Computed properties of Ge3Si8C3 (Cm)

The starting structure is that of Si (Fd-3m), with 3/14 of the Si replaced by C and 3/14 of the Si replaced by Ge in one ordered arrangement.

The geometry is from PBE (VASP, 520 eV cutoff) under symmetry constraints.

Computing times, on virtual CPUs of a shared server
Method | k-points | One run
PBE (VASP) | 7×7×3 | 5.7 min on 2 CPUs
One run is the wall time to compute the 14-atom cell from scratch, at fixed geometry with those k-points, plus any analysis of its bands, orbitals and charges, which differs between methods.

A machine-learned potential finds that this structure, once disturbed, distorts and gains at least 153 meV per atom. The formation energy's elemental references include diamond-cubic C.

The crystal is monoclinic (Cm). Its primitive cell in POSCAR format:
Ge3Si8C3
1.0
0 -3.6066 0
-7.8998 1.8033 0.0883
3.4184 0 -8.1906
C Si Ge
3 8 3
Direct
0.5765 0.153 0.2193
0.2765 0.5529 0.6225
0.7188 0.4376 0.6224
0.4492 0.8983 0.0645
0.8607 0.7214 0.0761
0.1317 0.2635 0.1942
0.8553 0.7106 0.3319
0.5942 0.1883 0.4517
0.0127 0.0254 0.4909
0.9848 0.9696 0.7288
0.4045 0.809 0.7722
0.7159 0.4318 0.8469
0.1368 0.2736 0.9269
0.2825 0.5649 0.4015

Property | PBE
Formation energy (eV/atom) | 0.431
Volume per atom (Å³) | 16.59

It has no band gap in PBE. The machine-learned potential MACE-MPA-0 has no result, as it relaxes the crystal to another structure.

In PBE it is unstable against its elements.